Trigonal Pb3SiGe2Cl18 from first principles

Pb3SiGe2Cl18 was derived from PbGeI6 (P312; itself made from BiI3 by substitution) by replacing I by Cl, then replacing 33.3% of the Ge by Si in an ordered pattern.

VASP relaxed the cell in PBE+D3(BJ), with PBE PAW potentials (Si, Cl, Ge_d, Pb_d), a 500 eV cutoff, Gaussian smearing of 0.02 eV. That geometry also served for the hybrid HSE06@PBE (GPAW). A copy was also relaxed with the machine-learned potential MACE-MPA-0+D3(BJ).

Computing times, on virtual CPUs of a shared server
Method | k-points | One run
PBE+D3(BJ) (VASP) | 3×3×3 | not given
r2SCAN+D3(BJ) (VASP) | 3×3×3 | not given
HSE06@PBE (GPAW) | 2×2×2 | 4.6 min on 8 CPUs
MACE-MPA-0+D3(BJ) | n/a | under 1 s on 1 CPU
One run is the wall time to compute the 24-atom cell from scratch, at fixed geometry with those k-points, plus any analysis of its bands, orbitals and charges, which differs between methods.

A machine-learned potential finds that this structure, once disturbed, distorts and gains at least 15 meV per atom. Spin-orbit coupling is left out of the properties listed below, though the crystal holds Pb.

Method | Band gap (eV) | Formation energy (eV/atom) | Volume per atom (Å³) | Harmonic-mean electron mass (m_e)
PBE+D3(BJ) | 2.14 | −1.042 | 30.09 | 1.972
HSE06@PBE | 3.12 | n/a | n/a | n/a
MACE-MPA-0+D3(BJ) | n/a | −1.145 | 31.42 | n/a

In PBE+D3(BJ) the gap is indirect; the valence edge is mainly Cl p; the conduction edge is mainly Cl p and Ge s.

At 0 K, MACE-MPA-0+D3(BJ) finds it unstable, with imaginary vibration at the zone centre (down to 34i cm⁻¹).

data_Pb3SiGe2Cl18
_symmetry_space_group_name_H-M 'R32'
_symmetry_Int_Tables_number 155
_cell_length_a 11.799
_cell_length_b 11.799
_cell_length_c 17.97
_cell_angle_alpha 90
_cell_angle_beta 90
_cell_angle_gamma 120
loop_
_atom_site_label
_atom_site_fract_x
_atom_site_fract_y
_atom_site_fract_z
Si1 0 0 0.5
Ge1 0 0 0.1672
Cl1 0.097 0.1842 0.2438
Cl2 0.1764 0.0928 0.4264
Cl3 0.1841 0.0968 0.0907
Pb1 0 0.3315 0.5